Relaxed structures: Y5Ru2O12

In Y5Ru2O12, one Ru atom in 4 was replaced by Fe or Rh. All runs used one cell of 38 atoms, in which the atoms and the lattice relaxed.

Y5Ru2O12 (C2/m), spin-polarized, relaxed in HSE06:
{"group": "C2/m", "cell": {"a": 12.266, "b": 5.762, "c": 7.317, "beta": 107.52}, "sites": [["O", "4i", 0.0001, 0, 0.1921], ["O", "4i", 0.0004, 0.5, 0.1805], ["O", "8j", 0.1537, 0.2507, 0.575], ["O", "8j", 0.1629, 0.2579, 0.082], ["Ru", "4g", 0, 0.2351, 0], ["Y", "2c", 0, 0, 0.5], ["Y", "4i", 0.1899, 0.5, 0.8286], ["Y", "4i", 0.1966, 0.5, 0.3601]]}

Y5Ru2O12 (C2/m), spin-polarized, relaxed in r2SCAN:
{"group": "C2/m", "cell": {"a": 12.307, "b": 5.782, "c": 7.33, "beta": 107.52}, "sites": [["O", "4i", 0.0001, 0, 0.1932], ["O", "4i", 0.0005, 0.5, 0.183], ["O", "8j", 0.1535, 0.2508, 0.5747], ["O", "8j", 0.1636, 0.2582, 0.0824], ["Ru", "4g", 0, 0.2358, 0], ["Y", "2c", 0, 0, 0.5], ["Y", "4i", 0.1897, 0.5, 0.8283], ["Y", "4i", 0.1968, 0.5, 0.3602]]}

Fe substituting for Ru in Y5Ru2O12 (C2/m), 1 in 4, spin-polarized, relaxed in HSE06:
38
Lattice="6.1066 -2.8953 0.007 3.9188 2.8958 6.9405 -2.1861 -5.7868 6.9304" pbc="T T T"
Y 6.095 -2.903 0.04
O 5.407 -2.946 2.212
Y 1.648 -2.905 2.301
O 3.292 -1.384 2.943
Ru 5.03 -4.284 3.459
Fe 5.006 -1.424 3.487
O 0.726 -4.307 4.031
O 0.756 -1.533 4.018
O 6.723 -1.376 4.02
Y 2.299 0.018 4.645
O 4.633 -5.794 4.726
O 4.634 -2.95 4.718
O 4.597 0.053 4.764
Y 0.532 -2.904 5.962
Y 6.605 0.014 5.975
O 2.21 -7.235 6.435
O 2.216 -4.346 6.41
O 2.219 -1.444 6.401
O 8.294 -1.445 6.407
Y 3.932 -2.889 6.901
O 5.634 -4.344 7.441
O -0.484 -4.339 7.456
O 5.627 -1.445 7.456
O 5.64 1.448 7.506
Y 1.224 -5.777 7.919
Y 7.316 -2.903 7.901
O 3.208 -5.746 9.144
O 3.238 -2.895 9.064
O 3.237 -0.007 9.134
Y 5.496 -5.777 9.212
O 7.123 -4.302 9.835
O 7.122 -1.541 9.834
O 0.983 -4.372 9.852
Ru 2.811 -4.257 10.414
Ru 2.831 -1.541 10.397
O 4.632 -4.377 10.982
Y 6.239 -2.908 11.6
O 2.405 -2.876 11.745

Fe substituting for Ru in Y5Ru2O12 (C2/m), 1 in 4, spin-polarized, relaxed in PBEsol:
38
Lattice="6.0959 -2.8831 0.0097 3.9149 2.8831 6.9144 -2.1796 -5.7632 6.9026" pbc="T T T"
Y 6.086 -2.89 0.038
O 5.408 -2.926 2.184
Y 1.643 -2.884 2.295
O 3.281 -1.38 2.928
Ru 5.022 -4.258 3.45
Fe 4.999 -1.418 3.475
O 0.74 -4.288 4.022
O 0.772 -1.525 4.011
O 6.721 -1.374 4.01
Y 2.296 0.018 4.627
O 4.623 -5.773 4.733
O 4.619 -2.935 4.729
O 4.582 0.054 4.781
Y 0.54 -2.887 5.938
Y 6.602 0.009 5.952
O 2.211 -7.206 6.408
O 2.216 -4.327 6.39
O 2.218 -1.435 6.385
O 8.283 -1.439 6.389
Y 3.927 -2.873 6.881
O -0.48 -4.322 7.419
O 5.625 -4.326 7.415
O 5.618 -1.437 7.43
O 5.633 1.441 7.47
Y 1.219 -5.757 7.886
Y 7.3 -2.887 7.878
O 3.236 -2.887 9.029
O 3.215 -5.718 9.071
O 3.24 -0.01 9.077
Y 5.486 -5.759 9.175
O 0.971 -4.364 9.805
O 7.098 -4.284 9.794
O 7.097 -1.531 9.795
Ru 2.811 -4.272 10.373
Ru 2.83 -1.522 10.357
O 4.643 -4.367 10.944
Y 6.239 -2.893 11.558
O 2.404 -2.87 11.699

Fe substituting for Ru in Y5Ru2O12 (C2/m), 1 in 4, spin-polarized, relaxed in r2SCAN:
38
Lattice="6.1271 -2.903 0.01 3.9354 2.9036 6.9508 -2.1905 -5.8031 6.9383" pbc="T T T"
Y 6.116 -2.911 0.041
O 5.43 -2.946 2.207
Y 1.654 -2.908 2.305
O 3.301 -1.389 2.946
Ru 5.048 -4.29 3.467
Fe 5.024 -1.43 3.494
O 0.738 -4.317 4.04
O 0.767 -1.536 4.028
O 6.752 -1.382 4.03
O 4.647 -2.951 4.739
Y 2.308 0.017 4.651
O 4.648 -5.808 4.75
O 4.61 0.05 4.789
Y 0.539 -2.91 5.971
Y 6.633 0.01 5.984
O 2.223 -7.256 6.443
O 2.228 -4.358 6.423
O 2.23 -1.447 6.415
O 8.327 -1.449 6.422
Y 3.948 -2.894 6.914
O -0.483 -4.352 7.461
O 5.653 -4.356 7.453
O 5.648 -1.448 7.468
O 5.662 1.451 7.512
Y 1.229 -5.796 7.928
Y 7.341 -2.91 7.916
O 3.227 -5.765 9.139
O 3.254 -2.904 9.075
O 3.256 -0.006 9.131
Y 5.517 -5.797 9.225
O 7.143 -4.312 9.848
O 7.142 -1.542 9.848
O 0.984 -4.39 9.86
Ru 2.826 -4.286 10.428
Ru 2.845 -1.537 10.411
O 4.66 -4.394 10.999
Y 6.267 -2.914 11.619
O 2.418 -2.886 11.761

Rh substituting for Ru in Y5Ru2O12 (C2/m), 1 in 4, spin-polarized, relaxed in HSE06:
38
Lattice="6.1396 -2.895 0.0124 3.9468 2.8967 6.9546 -2.1902 -5.7828 6.9356" pbc="T T T"
Y 6.13 -2.908 0.036
O 5.444 -2.955 2.198
Y 1.641 -2.899 2.28
O 3.193 -1.377 2.905
Ru 5.051 -4.291 3.465
Rh 5.036 -1.458 3.497
O 0.723 -4.292 4.04
O 0.72 -1.522 4.05
O 6.887 -1.375 4.063
Y 2.329 0.007 4.641
O 4.65 -5.78 4.742
O 4.643 -2.923 4.748
O 4.643 0.058 4.759
Y 0.537 -2.903 5.981
Y 6.677 -0.002 5.974
O 2.229 -7.232 6.436
O 2.231 -4.345 6.426
O 8.367 -1.453 6.449
O 2.23 -1.449 6.417
Y 3.952 -2.889 6.931
O -0.475 -4.34 7.474
O 5.666 -4.344 7.466
O 5.671 -1.45 7.465
O 5.662 1.443 7.478
Y 1.216 -5.793 7.927
Y 7.358 -2.902 7.914
O 3.281 -2.877 9.082
O 3.238 -5.758 9.179
Y 5.558 -5.788 9.248
O 3.253 0.012 9.152
O 1.042 -4.36 9.844
O 7.18 -4.295 9.857
O 7.167 -1.522 9.864
Ru 2.851 -4.228 10.43
Ru 2.855 -1.525 10.419
O 4.674 -4.364 10.994
Y 6.276 -2.896 11.623
O 2.432 -2.869 11.761

Rh substituting for Ru in Y5Ru2O12 (C2/m), 1 in 4, spin-polarized, relaxed in PBEsol:
38
Lattice="6.1304 -2.8691 0.0099 3.9371 2.8689 6.941 -2.1937 -5.7393 6.9321" pbc="T T T"
O 5.447 -2.891 2.154
Y 1.617 -2.867 2.276
O 3.14 -1.364 2.877
Ru 5.03 -4.205 3.478
Rh 5.033 -1.472 3.473
O 0.727 -4.258 4.049
O 0.719 -1.507 4.058
O 6.929 -1.371 4.062
Y 2.332 -0.019 4.629
O 4.646 0.03 4.737
O 4.637 -5.724 4.752
O 4.609 -2.884 4.797
Y 6.679 -0.029 5.947
Y 0.531 -2.878 5.982
O 2.22 -7.182 6.42
O 2.221 -4.314 6.428
O 8.366 -1.452 6.447
O 2.219 -1.442 6.422
Y 3.94 -2.873 6.934
Y 3.934 2.85 6.949
O 5.66 -1.441 7.447
O 5.641 1.417 7.437
O -0.482 -4.313 7.467
O 5.65 -4.314 7.464
Y 1.197 -5.769 7.925
Y 7.341 -2.876 7.912
O 3.231 -5.712 9.137
O 3.275 -2.85 9.064
O 3.233 0.015 9.14
Y 5.527 -5.756 9.246
O 1.037 -4.324 9.817
O 7.145 -4.266 9.847
O 7.131 -1.504 9.842
Ru 2.843 -4.214 10.406
Ru 2.841 -1.506 10.409
O 4.668 -4.322 10.978
Y 6.272 -2.866 11.615
O 2.416 -2.858 11.752

Rh substituting for Ru in Y5Ru2O12 (C2/m), 1 in 4, spin-polarized, relaxed in r2SCAN:
38
Lattice="6.1616 -2.8991 0.0114 3.9597 2.9007 6.9756 -2.199 -5.7902 6.9572" pbc="T T T"
Y 6.156 -2.909 0.025
O 5.472 -2.948 2.176
Y 1.638 -2.9 2.281
O 3.195 -1.386 2.908
Ru 5.068 -4.283 3.473
Rh 5.054 -1.48 3.509
O 0.733 -4.293 4.056
O 0.728 -1.514 4.067
O 6.921 -1.385 4.077
Y 2.343 0.003 4.658
O 4.664 -5.784 4.767
O 4.648 -2.92 4.79
O 4.66 0.046 4.785
Y 0.538 -2.903 5.998
Y 6.704 -0.004 5.991
O 2.239 -4.351 6.45
O 2.236 -1.45 6.443
O 2.239 -7.24 6.453
O 8.399 -1.456 6.468
Y 3.961 -2.893 6.963
O 5.682 -4.351 7.49
O -0.477 -4.345 7.492
O 5.688 -1.45 7.486
O 5.68 1.444 7.492
Y 1.22 -5.804 7.948
Y 7.382 -2.903 7.94
O 3.293 -2.88 9.106
O 3.251 -5.779 9.195
O 3.262 0.017 9.168
Y 5.575 -5.799 9.274
O 1.038 -4.372 9.869
O 7.194 -4.297 9.884
O 7.181 -1.514 9.891
Ru 2.861 -4.244 10.462
Ru 2.862 -1.519 10.452
O 4.699 -4.375 11.029
Y 6.3 -2.895 11.658
O 2.437 -2.872 11.801
